Relaxed structures: Ba2Pt3PdGa4

In Ba2Pt3PdGa4, one Ga atom in 12 (site 3 of 3) was replaced by Ge or Sn. All runs used one cell of 30 atoms, in which the atoms and the lattice relaxed.

Ba2Pt3PdGa4 (C222), relaxed in PBEsol:
{"group": "C222", "cell": {"a": 6.297, "b": 6.345, "c": 10.235}, "sites": [["Ba", "4k", 0.25, 0.25, 0.2458], ["Ga", "2c", 0, 0.5, 0.5], ["Ga", "2d", 0, 0, 0.5], ["Ga", "4k", 0.25, 0.25, 0.8805], ["Pd", "2a", 0, 0, 0], ["Pt", "2b", 0, 0.5, 0], ["Pt", "4k", 0.25, 0.25, 0.6257]]}

Ba2Pt3PdGa4 (C222), relaxed in r2SCAN:
{"group": "C222", "cell": {"a": 6.332, "b": 6.462, "c": 10.281}, "sites": [["Ba", "4k", 0.25, 0.25, 0.2458], ["Ga", "2c", 0, 0.5, 0.5], ["Ga", "2d", 0, 0, 0.5], ["Ga", "4k", 0.25, 0.25, 0.883], ["Pd", "2a", 0, 0, 0], ["Pt", "2b", 0, 0.5, 0], ["Pt", "4k", 0.25, 0.25, 0.6242]]}

Ba2Pt3PdGa4 (C222), relaxed in HSE06:
{"group": "C222", "cell": {"a": 6.265, "b": 6.616, "c": 10.187}, "sites": [["Ba", "4k", 0.25, 0.25, 0.2452], ["Ga", "2c", 0, 0.5, 0.5], ["Ga", "2d", 0, 0, 0.5], ["Ga", "4k", 0.25, 0.25, 0.8834], ["Pd", "2a", 0, 0, 0], ["Pt", "2b", 0, 0.5, 0], ["Pt", "4k", 0.25, 0.25, 0.6239]]}

Ge substituting for Ga (site 3 of 3) in Ba2Pt3PdGa4 (C222), 1 in 12, relaxed in PBEsol:
30
Lattice="4.4358 4.4336 0 -4.5396 8.971 0 0 0 10.2353" pbc="T T T"
Pt -2.287 6.72 0.004
Pd -0.069 8.936 0.001
Ga 2.201 4.451 1.219
Ga 2.164 8.921 1.224
Ga -2.302 8.952 1.224
Ba -0.017 2.234 2.531
Ba -0.049 6.698 2.527
Ba -0.09 11.175 2.527
Pt -2.268 4.484 3.834
Pt 2.201 4.451 3.83
Pt -2.306 8.955 3.834
Ga 0 0.015 5.119
Ga 2.204 2.218 5.118
Ga -0.034 4.454 5.119
Ga -2.287 6.72 5.117
Ga 2.197 6.684 5.118
Ga -0.069 8.936 5.115
Pt -0.017 2.234 6.441
Pt -0.045 6.696 6.399
Pt -0.094 11.177 6.399
Ba 2.201 4.451 7.709
Ba -2.298 8.946 7.711
Ba 2.16 8.926 7.711
Ge -0.017 2.234 9.019
Ga -0.052 6.698 9.017
Ga -0.087 11.175 9.017
Pd 0.001 0.02 10.223
Pt 2.199 2.21 10.217
Pd -0.036 4.449 10.223
Pt 2.203 6.692 10.217

Ge substituting for Ga (site 3 of 3) in Ba2Pt3PdGa4 (C222), 1 in 12, relaxed in r2SCAN:
30
Lattice="4.4707 4.4693 0 -4.6087 9.0767 0 0 0 10.3102" pbc="T T T"
Pt -2.327 6.796 0.006
Pd -0.092 9.031 0
Ga 2.212 4.492 1.209
Ga 2.163 9.009 1.212
Ga -2.347 9.052 1.212
Ba -0.066 6.769 2.549
Ba -0.118 11.292 2.549
Ba -0.023 2.258 2.551
Pt -2.303 4.538 3.875
Pt 2.212 4.492 3.873
Pt -2.352 9.054 3.875
Ga 0.001 0.015 5.156
Ga 2.221 2.235 5.153
Ga -0.047 4.501 5.156
Ga 2.203 6.749 5.153
Ga -2.327 6.796 5.155
Ga -0.092 9.031 5.152
Pt -0.061 6.768 6.431
Pt -0.123 11.294 6.431
Pt -0.023 2.258 6.472
Ba 2.212 4.492 7.763
Ba -2.345 9.046 7.766
Ba 2.161 9.015 7.766
Ge -0.023 2.258 9.101
Ga -0.068 6.769 9.108
Ga -0.116 11.292 9.108
Pd 0.001 0.021 10.299
Pt 2.211 2.228 10.293
Pd -0.047 4.494 10.299
Pt 2.213 6.757 10.293

Ge substituting for Ga (site 3 of 3) in Ba2Pt3PdGa4 (C222), 1 in 12, relaxed in HSE06:
30
Lattice="4.3982 4.3994 0 -4.8809 9.2817 0 0 0 10.1532" pbc="T T T"
Pt -2.521 6.921 0.001
Ga 2.119 4.48 1.203
Ga -2.433 4.632 1.177
Ga -2.609 9.21 1.177
Ba -0.08 2.28 2.513
Ba -0.244 6.842 2.5
Ba -0.399 11.399 2.5
Pt 2.119 4.48 3.831
Pt -2.438 4.64 3.818
Pt -2.604 9.202 3.818
Ga 0.006 0.013 5.08
Ga 2.186 2.195 5.076
Ga -0.167 4.547 5.08
Ga 2.051 6.765 5.076
Ga -2.521 6.921 5.077
Ga -0.322 9.121 5.075
Pt -0.233 6.836 6.328
Pt -0.41 11.405 6.328
Pt -0.08 2.28 6.38
Ba 2.119 4.48 7.641
Ba 1.953 9.047 7.658
Ba -2.597 9.194 7.658
Ge -0.08 2.28 8.963
Ga -0.232 6.831 8.979
Ga -0.412 11.41 8.979
Pt 2.156 2.209 10.131
Pd 4.378 4.433 10.138
Pd -0.141 4.527 10.138
Pt 2.081 6.751 10.131
Pd -0.322 9.121 10.148

Sn substituting for Ga (site 3 of 3) in Ba2Pt3PdGa4 (C222), 1 in 12, relaxed in PBEsol:
30
Lattice="4.4336 4.4214 0 -4.683 9.0927 0 0 0 10.2058" pbc="T T T"
Pd -0.174 4.697 0.04
Pt -2.383 6.799 0.007
Pt 1.935 6.798 0.041
Pd -0.166 9.009 0.007
Pt -2.268 11.221 0.041
Pd -0.158 13.322 0.04
Ga 2.175 4.463 1.113
Ga -2.384 9.014 1.271
Ga 2.052 9.005 1.271
Ba -0.042 2.252 2.487
Ba -0.138 6.765 2.555
Ba -0.195 11.254 2.555
Pt 2.175 4.463 3.747
Pt -2.329 4.534 3.868
Pt -2.437 9.063 3.868
Ga 2.201 2.247 5.087
Ga 4.397 4.44 5.086
Ga -0.047 4.486 5.086
Ga 2.149 6.679 5.087
Ga -2.383 6.799 5.105
Ga -0.166 9.009 5.101
Pt -0.116 6.748 6.332
Pt -0.217 11.271 6.332
Pt -0.042 2.252 6.356
Ba -2.327 4.53 7.664
Ba 2.175 4.463 7.718
Ba -2.44 9.068 7.664
Ga -0.202 6.828 8.904
Ga -0.131 11.191 8.904
Sn -0.042 2.252 9.132

Sn substituting for Ga (site 3 of 3) in Ba2Pt3PdGa4 (C222), 1 in 12, relaxed in r2SCAN:
30
Lattice="4.4831 4.47 0 -4.7304 9.1875 0 0 0 10.2749" pbc="T T T"
Pd -0.157 4.73 0.041
Pt -2.406 6.87 0.004
Pt 1.971 6.858 0.041
Pd -0.165 9.105 0.004
Pt -2.301 11.352 0.041
Pd -0.173 13.48 0.041
Ga 2.2 4.511 1.129
Ga -2.415 9.116 1.246
Ga 2.085 9.094 1.246
Ba -0.041 2.276 2.519
Ba -0.141 6.841 2.568
Ba -0.189 11.369 2.568
Pt 2.2 4.511 3.809
Pt -2.358 4.588 3.896
Pt -2.455 9.152 3.896
Ga 2.237 2.262 5.121
Ga -0.056 4.545 5.123
Ga 4.457 4.477 5.123
Ga 2.164 6.761 5.121
Ga -2.406 6.87 5.139
Ga -0.165 9.105 5.135
Pt -0.041 2.276 6.362
Pt -0.121 6.827 6.377
Pt -0.209 11.383 6.377
Ba -2.355 4.581 7.718
Ba -2.458 9.159 7.718
Ba 2.2 4.511 7.757
Ga -0.193 6.891 8.996
Ga -0.136 11.319 8.996
Sn -0.041 2.276 9.187

Sn substituting for Ga (site 3 of 3) in Ba2Pt3PdGa4 (C222), 1 in 12, relaxed in HSE06:
30
Lattice="4.4496 4.437 0 -4.901 9.3262 0 0 0 10.1531" pbc="T T T"
Pd -0.245 4.76 0.036
Pt 1.891 6.897 0.036
Pt -2.526 6.957 0.006
Pd -4.806 9.154 0.036
Pd -0.301 9.175 0.003
Pt -2.493 11.453 0.036
Ga 2.15 4.512 1.082
Ga 1.958 9.137 1.24
Ga -2.56 9.214 1.24
Ba -0.075 2.294 2.49
Ba -0.246 6.895 2.528
Ba -0.356 11.455 2.528
Pt 2.15 4.512 3.747
Pt -2.442 4.654 3.868
Pt -2.61 9.26 3.868
Ga 2.222 2.252 5.062
Ga 4.418 4.444 5.064
Ga -0.118 4.581 5.064
Ga 2.077 6.773 5.062
Ga -2.526 6.957 5.084
Ga -0.301 9.175 5.079
Pt -0.075 2.294 6.286
Pt -0.22 6.876 6.291
Pt -0.382 11.474 6.291
Ba -2.433 4.644 7.635
Ba -2.618 9.27 7.635
Ba 2.15 4.512 7.668
Ga -0.294 6.943 8.894
Ga -0.307 11.408 8.894
Sn -0.075 2.294 9.085
